Relaxed structures: Ag2NiGeO4

Biaxial strain was applied to Ag2NiGeO4 in the (001) plane. Positive strain is tensile. Indices refer to the conventional cell of the ordered crystal (Pmm2). The atoms and the rest of the lattice relaxed, so that the only stress is the imposed one.

Ag2NiGeO4 (Pmm2), -2% biaxial strain in the (001) plane, spin-polarized, relaxed in PBEsol (VASP):
{"group": "Pmm2", "cell": {"a": 2.789, "b": 3.688, "c": 8.974}, "sites": [["Ag", "1a", 0, 0, 0.6039], ["Ag", "1d", 0.5, 0.5, 0.4234], ["Ge", "1a", 0, 0, 0.1008], ["Ni", "1d", 0.5, 0.5, 0.8913], ["O", "1b", 0, 0.5, 0.0513], ["O", "1b", 0, 0.5, 0.754], ["O", "1c", 0.5, 0, 0.2333], ["O", "1c", 0.5, 0, 0.942]]}

Ag2NiGeO4 (Pmm2), -1% biaxial strain in the (001) plane, spin-polarized, relaxed in PBEsol (VASP):
{"group": "Pmm2", "cell": {"a": 2.818, "b": 3.726, "c": 8.85}, "sites": [["Ag", "1a", 0, 0, 0.604], ["Ag", "1d", 0.5, 0.5, 0.4242], ["Ge", "1a", 0, 0, 0.1006], ["Ni", "1d", 0.5, 0.5, 0.8913], ["O", "1b", 0, 0.5, 0.0516], ["O", "1b", 0, 0.5, 0.7527], ["O", "1c", 0.5, 0, 0.2345], ["O", "1c", 0.5, 0, 0.9411]]}

Ag2NiGeO4 (Pmm2), +1% biaxial strain in the (001) plane, spin-polarized, relaxed in PBEsol (VASP):
{"group": "Pmm2", "cell": {"a": 2.875, "b": 3.801, "c": 8.607}, "sites": [["Ag", "1a", 0, 0, 0.6043], ["Ag", "1d", 0.5, 0.5, 0.4259], ["Ge", "1a", 0, 0, 0.1004], ["Ni", "1d", 0.5, 0.5, 0.8909], ["O", "1b", 0, 0.5, 0.0524], ["O", "1b", 0, 0.5, 0.7496], ["O", "1c", 0.5, 0, 0.2372], ["O", "1c", 0.5, 0, 0.9394]]}

Ag2NiGeO4 (Pmm2), +2% biaxial strain in the (001) plane, spin-polarized, relaxed in PBEsol (VASP):
{"group": "Pmm2", "cell": {"a": 2.903, "b": 3.839, "c": 8.482}, "sites": [["Ag", "1a", 0, 0, 0.6045], ["Ag", "1d", 0.5, 0.5, 0.4268], ["Ge", "1a", 0, 0, 0.1004], ["Ni", "1d", 0.5, 0.5, 0.8907], ["O", "1b", 0, 0.5, 0.0528], ["O", "1b", 0, 0.5, 0.7479], ["O", "1c", 0.5, 0, 0.2388], ["O", "1c", 0.5, 0, 0.9383]]}

Ag2NiGeO4 (Pmm2), +2% biaxial strain in the (001) plane, other dimensions held, spin-polarized, relaxed in PBEsol (VASP):
{"group": "Pmm2", "cell": {"a": 2.903, "b": 3.839, "c": 8.73}, "sites": [["Ag", "1a", 0, 0, 0.607], ["Ag", "1d", 0.5, 0.5, 0.4297], ["Ge", "1a", 0, 0, 0.0982], ["Ni", "1d", 0.5, 0.5, 0.8921], ["O", "1b", 0, 0.5, 0.0484], ["O", "1b", 0, 0.5, 0.753], ["O", "1c", 0.5, 0, 0.2323], ["O", "1c", 0.5, 0, 0.9392]]}
